Relaxed structures: Zn4Ta2O9

Biaxial strain was applied to Zn4Ta2O9 in the (10-10) plane. Positive strain is tensile. The atoms and the rest of the lattice relaxed, so that the only stress is the imposed one.

Zn4Ta2O9 (P-3c1), relaxed in LDA (VASP):
{"group": "P-3c1", "cell": {"a": 5.12, "c": 14.013}, "sites": [["O", "6f", 0, 0.2869, 0.25], ["O", "12g", 0.0227, 0.3451, 0.9164], ["Ta", "4c", 0, 0, 0.1408], ["Zn", "4d", "1/3", "2/3", 0.0161], ["Zn", "4d", "1/3", "2/3", 0.3026]]}

Zn4Ta2O9 (P-3c1), +1% biaxial strain in the (10-10) plane, relaxed in LDA (VASP) (doubtful: the result may have an error that comes from the set-up or the analysis):
{"group": "C2/c", "cell": {"a": 8.781, "b": 5.171, "c": 14.153, "beta": 90.39}, "sites": [["O", "4e", 0, 0.2836, 0.75], ["O", "8f", 0.0113, 0.3334, 0.0847], ["O", "8f", 0.1445, 0.1432, 0.2503], ["O", "8f", 0.1608, 0.1822, 0.5833], ["O", "8f", 0.1723, 0.1493, 0.9168], ["Ta", "8f", 0.0008, 0.001, 0.1412], ["Zn", "8f", 0.1644, 0.4977, 0.1976], ["Zn", "8f", 0.1669, 0.499, 0.9845]]}

Zn4Ta2O9 (P-3c1), +2% biaxial strain in the (10-10) plane, relaxed in LDA (VASP) (doubtful: the result may have an error that comes from the set-up or the analysis):
{"group": "C2/c", "cell": {"a": 8.697, "b": 5.222, "c": 14.294, "beta": 90.88}, "sites": [["O", "4e", 0, 0.2809, 0.25], ["O", "8f", 0.0107, 0.3324, 0.5856], ["O", "8f", 0.1456, 0.1425, 0.7506], ["O", "8f", 0.1601, 0.1802, 0.083], ["O", "8f", 0.1726, 0.1493, 0.417], ["Ta", "8f", 0.0015, 0.0015, 0.6416], ["Zn", "8f", 0.162, 0.495, 0.6981], ["Zn", "8f", 0.1674, 0.4982, 0.485]]}

Zn4Ta2O9 (P-3c1), +3% biaxial strain in the (10-10) plane, relaxed in LDA (VASP) (doubtful: the result may have an error that comes from the set-up or the analysis):
{"group": "C2/c", "cell": {"a": 8.625, "b": 5.274, "c": 14.435, "beta": 91.35}, "sites": [["O", "4e", 0, 0.2776, 0.25], ["O", "8f", 0.0102, 0.3321, 0.5866], ["O", "8f", 0.1465, 0.1428, 0.751], ["O", "8f", 0.1597, 0.177, 0.0829], ["O", "8f", 0.1727, 0.1482, 0.4172], ["Ta", "8f", 0.0021, 0.0026, 0.642], ["Zn", "8f", 0.1599, 0.4935, 0.6985], ["Zn", "8f", 0.1678, 0.4974, 0.4851]]}

Zn4Ta2O9 (P-3c1), +3% biaxial strain in the (10-10) plane, other dimensions held, relaxed in LDA (VASP) (doubtful: the result may have an error that comes from the set-up or the analysis):
{"group": "C2/c", "cell": {"a": 8.868, "b": 5.274, "c": 14.434, "beta": 90.0}, "sites": [["O", "4e", 0, 0.2797, 0.75], ["O", "8f", 0.0108, 0.3298, 0.4155], ["O", "8f", 0.1438, 0.1434, 0.2501], ["O", "8f", 0.1593, 0.1753, 0.9168], ["O", "8f", 0.1704, 0.1456, 0.584], ["Ta", "8f", 0.0007, 0.0033, 0.3588], ["Zn", "8f", 0.1643, 0.4979, 0.2988], ["Zn", "8f", 0.1671, 0.4979, 0.5143]]}
